Triclinic Be2SnSiSb2As2 from first principles

This crystal was modelled from Be2SnSiAs4 (I-4) by replacing 50% of the As by Sb in an ordered pattern.

r2SCAN: meta-GGA DFT (VASP), gave the structure
HSE06: hybrid DFT (VASP), relaxed for itself
PBEsol: plane-wave DFT (VASP), relaxed for itself

Computing times, on virtual CPUs of a shared Intel Xeon server
Method | k-points | One run
r2SCAN (VASP) | 7×7×7 | 2.8 min on 6 CPUs
PBEsol (VASP) | 7×7×7 | 3.7 min on 2 CPUs
r2SCAN+SOC (VASP) | 7×7×7 | 21 min on 8 CPUs
MS1 (VASP) | 7×7×7 | 2.5 min on 6 CPUs
HSE06 (VASP) | 3×3×3 | 2.8 min on 16 CPUs
PBEsol0 (VASP) | 3×3×3 | 3.6 min on 16 CPUs
One run is the wall time to compute the 8-atom cell from scratch, at fixed geometry with those k-points, plus any analysis of its bands, orbitals and charges, which differs between methods. Semilocal runs correct the energies, forces and stresses of HSE06 (VASP) and PBEsol0 (VASP) for a coarse k-mesh, and a single run's time leaves them out.

Spin-orbit coupling is left out of the properties listed below, though the crystal holds Sb. The HSE06 k-mesh is coarse, which can put its gap about 0.05 eV off.

data_Be2SnSiSb2As2
_symmetry_space_group_name_H-M 'P1'
_symmetry_Int_Tables_number 1
_cell_length_a 5.719
_cell_length_b 5.723
_cell_length_c 6.979
_cell_angle_alpha 113.95
_cell_angle_beta 113.98
_cell_angle_gamma 90.04
loop_
_atom_site_label
_atom_site_fract_x
_atom_site_fract_y
_atom_site_fract_z
Be1 0.0295 0.0005 0.9998
Be2 0.7474 0.2211 0.5001
Si1 0.2469 0.7759 0.5
Sb1 0.8991 0.3462 0.2607
As1 0.0846 0.0994 0.7362
As2 0.3645 0.9183 0.2653
Sb2 0.6544 0.6366 0.7376
Sn1 0.4737 0.5019 0.0003

Method | Band gap (eV) | Formation energy (eV/atom) | Volume per atom (Å³) | Bulk modulus (GPa)
r2SCAN | 0.40 | −0.105 | 23.37 | 65
HSE06 | 0.74 | −0.121 | 23.08 | n/a
PBEsol | 0.09 | −0.030 | 23.00 | 64

In r2SCAN the gap is indirect; the valence edge is mainly Sb p and As p; the conduction edge is mainly Sn s and Sb p. The hybrid PBEsol0 in the program VASP disagrees on the band gap, giving 1.29 eV.

At 0 K, PBEsol finds no imaginary vibration at the zone centre. Its r2SCAN energy of mixing from Be2SnSiAs4 and Be2SnSiSb4 in the I-4 structure is +19 meV/atom.